Computed properties of MgHf3C4 (Pm-3m)

MgHf3C4 was modelled from MgHf3N4 (Pm-3m) by replacing N by C.

How was it computed?
Structure relaxed by r2SCAN in our DFT code. Relaxed separately: the hybrid HSE06 (our DFT code), PBEsol (our DFT code) and the machine-learned potential MACE-MPA-0.

Computing times, on virtual CPUs of a shared AMD EPYC server
Method | k-points | One run
r2SCAN (our DFT code) | 8×8×8 | 27 s on 1 CPU
r2SCAN (VASP) | 8×8×8 | not given
PBEsol (our DFT code) | 8×8×8 | 17 s on 1 CPU
SCAN (VASP) | 8×8×8 | not given
HSE06 (our DFT code) | 7×7×7 | 40 s on 6 CPUs
HISS (our DFT code) | 7×7×7 | 37 s on 6 CPUs
MACE-MPA-0 | n/a | under 1 s on 1 CPU
One run is the wall time to compute the 8-atom cell from scratch, at fixed geometry with those k-points, plus any analysis of its bands, orbitals and charges, which differs between methods.

The formation energy's elemental references include diamond-cubic C. HSE06 tends to make a metal's bands too wide and its moments too large, so a GGA is often nearer to measurement. The density of states is a broadened average over interpolated bands, and can be 20% or more from the value at the Fermi level itself.

What does the calculation predict?
Formation energy (eV/atom): r2SCAN gives −0.514, HSE06 gives −0.363, PBEsol gives −0.383, MACE-MPA-0 gives −0.487
Volume per atom (Å³): r2SCAN gives 12.45, HSE06 gives 12.48, PBEsol gives 12.19, MACE-MPA-0 gives 12.49
Bulk modulus (GPa): HSE06 gives 207, PBEsol gives 208, MACE-MPA-0 gives 212
Density of states at E_F (states/eV per atom): r2SCAN gives 0.58, HSE06 gives 0.44, PBEsol gives 0.59
Shear modulus (GPa): PBEsol gives 117, MACE-MPA-0 gives 137
Debye temperature from elasticity (K): PBEsol gives 483, MACE-MPA-0 gives 523

It has no band gap in r2SCAN, and the states at the Fermi level are mainly C p and Hf d. It has none in HSE06 or HISS either.

What is known of its stability?
At 0 K, r2SCAN finds no imaginary vibration at the zone centre.

Where are the atoms?
{"space_group": "Pm-3m (No. 221)", "abc_angstrom": [4.635, 4.635, 4.635], "angles": [90, 90, 90], "sites": [["C", "1b", 0.5, 0.5, 0.5], ["C", "3d", 0, 0, 0.5], ["Mg", "1a", 0, 0, 0], ["Hf", "3c", 0, 0.5, 0.5]]}